Relaxed structures: Pt5AgSi

One point defect at a time was put into Pt5AgSi: Si vacancy; Pt vacancy (11-fold site); H interstitial. The perfect cell has 28 atoms. Its lattice was held, and the atoms relaxed.

A neutral Si vacancy in Pt5AgSi (P4/mmm), 28-atom cell, relaxed in r2SCAN:
{"group": "I4/mmm", "cell": {"a": 7.849, "c": 14.21}, "sites": [["Ag", "8f", 0.25, 0.25, 0.25], ["Pt", "4d", 0, 0.5, 0.25], ["Pt", "4e", 0, 0, 0.2445], ["Pt", "16n", 0, 0.243, 0.0973], ["Pt", "16n", 0, 0.2513, 0.3978], ["Si", "2b", 0, 0, 0.5], ["Si", "4c", 0, 0.5, 0]]}

A neutral Si vacancy in Pt5AgSi (P4/mmm), 28-atom cell, relaxed in PBEsol:
{"group": "I4/mmm", "cell": {"a": 7.819, "c": 14.072}, "sites": [["Ag", "8f", 0.25, 0.25, 0.25], ["Pt", "4d", 0, 0.5, 0.25], ["Pt", "4e", 0, 0, 0.2454], ["Pt", "16n", 0, 0.2425, 0.0981], ["Pt", "16n", 0, 0.2514, 0.397], ["Si", "2b", 0, 0, 0.5], ["Si", "4c", 0, 0.5, 0]]}

A neutral Pt vacancy (11-fold site) in Pt5AgSi (P4/mmm), 28-atom cell, relaxed in r2SCAN:
27
Lattice="0 7.8485 0 -7.8485 0 0 3.9243 3.9243 7.1049" pbc="T T T"
Pt 0 3.965 0.017
Ag -5.837 5.886 0.009
Ag -2.012 5.886 0.009
Pt 0 7.808 0.017
Ag -5.97 1.962 0.058
Ag -1.878 1.962 0.058
Pt -3.924 1.962 2.12
Pt -5.943 3.898 2.103
Pt -1.905 3.898 2.103
Pt -3.924 5.886 2.112
Pt 0 5.886 2.107
Pt -5.943 7.875 2.103
Pt -1.905 7.875 2.103
Si -3.924 3.935 3.539
Si 0 3.866 3.518
Si -3.924 7.838 3.539
Si 0 7.907 3.518
Pt -1.959 3.918 4.994
Pt 1.959 3.918 4.994
Pt -3.924 5.886 5.026
Pt 0 5.886 4.965
Pt -1.959 7.855 4.994
Pt 1.959 7.855 4.994
Pt -3.924 9.811 4.996
Pt 0 9.811 4.977
Pt 0 4.005 7.098
Pt 0 7.768 7.098

A neutral Pt vacancy (11-fold site) in Pt5AgSi (P4/mmm), 28-atom cell, relaxed in PBEsol:
27
Lattice="0 7.8188 0 -7.8188 0 0 3.9094 3.9094 7.0359" pbc="T T T"
Ag -5.933 1.955 0.049
Ag -1.886 1.955 0.049
Pt 0 3.935 0.021
Ag -5.831 5.864 0.01
Ag -1.988 5.864 0.01
Pt 0 7.793 0.021
Pt -3.909 1.955 2.087
Pt -5.91 3.889 2.068
Pt -1.909 3.889 2.068
Pt -3.909 5.864 2.081
Pt 0 5.864 2.085
Pt -5.91 7.84 2.068
Pt -1.909 7.84 2.068
Si 0 3.825 3.472
Si -3.909 3.916 3.51
Si -3.909 7.812 3.51
Si 0 7.904 3.472
Pt 0 5.864 4.914
Pt -1.948 3.905 4.956
Pt 1.948 3.905 4.956
Pt -3.909 5.864 4.987
Pt -1.948 7.823 4.956
Pt 1.948 7.823 4.956
Pt -3.909 9.773 4.964
Pt 0 9.773 4.967
Pt 0 3.979 7.028
Pt 0 7.75 7.028

A neutral H interstitial in Pt5AgSi (P4/mmm), 28-atom cell, relaxed in r2SCAN:
29
Lattice="0 7.8485 0 -7.8485 0 0 3.9243 3.9243 7.1049" pbc="T T T"
Ag -1.963 1.958 0.025
Pt -3.923 3.924 0.024
Pt -0.006 3.926 0.019
Ag -5.889 5.883 0.025
Ag -1.966 5.88 0.028
Pt -3.92 7.84 0.019
Pt -0.009 7.837 0.015
Pt -3.903 1.965 2.129
Pt -0.017 1.97 2.13
Pt -5.881 3.944 2.129
Pt -1.963 3.92 2.13
Pt -3.926 5.883 2.13
Pt -0.006 5.883 2.126
Pt -5.877 7.829 2.13
Pt -1.964 7.84 2.126
H -6.094 1.753 2.27
Si -3.921 3.926 3.583
Si -0.007 3.936 3.587
Si -3.911 7.84 3.587
Si -0.018 7.828 3.589
Pt -1.965 3.911 5.029
Pt 1.958 3.916 5.029
Pt -3.936 5.882 5.029
Pt 0.006 5.882 5.033
Pt 1.957 7.844 5.031
Pt -1.965 7.852 5.033
Pt -3.931 9.804 5.029
Pt -0.003 9.803 5.031
Ag -1.961 5.886 7.079

A neutral H interstitial in Pt5AgSi (P4/mmm), 28-atom cell, relaxed in PBEsol:
29
Lattice="0 7.8188 0 -7.8188 0 0 3.9094 3.9094 7.0359" pbc="T T T"
Ag -1.96 1.947 0.026
Pt -3.911 3.906 0.02
Pt -0.01 3.907 0.018
Ag -5.87 5.857 0.026
Ag -1.961 5.855 0.027
Pt -3.909 7.807 0.018
Pt -0.012 7.805 0.017
Pt -3.901 1.95 2.099
Pt -0.017 1.951 2.099
Pt -5.867 3.916 2.099
Pt -1.96 3.901 2.097
Pt -3.916 5.857 2.097
Pt -0.008 5.856 2.095
Pt -5.866 7.8 2.099
Pt -1.96 7.809 2.095
H -5.959 1.858 2.254
Si -3.907 3.91 3.549
Si -0.014 3.914 3.551
Si -3.903 7.803 3.551
Si -0.018 7.798 3.552
Pt -1.961 3.893 4.992
Pt 1.948 3.899 4.991
Pt -3.924 5.856 4.992
Pt 0.003 5.856 4.993
Pt -1.961 7.819 4.993
Pt 1.948 7.811 4.992
Pt -3.918 9.765 4.991
Pt -0.005 9.765 4.992
Ag -1.959 5.858 7.012
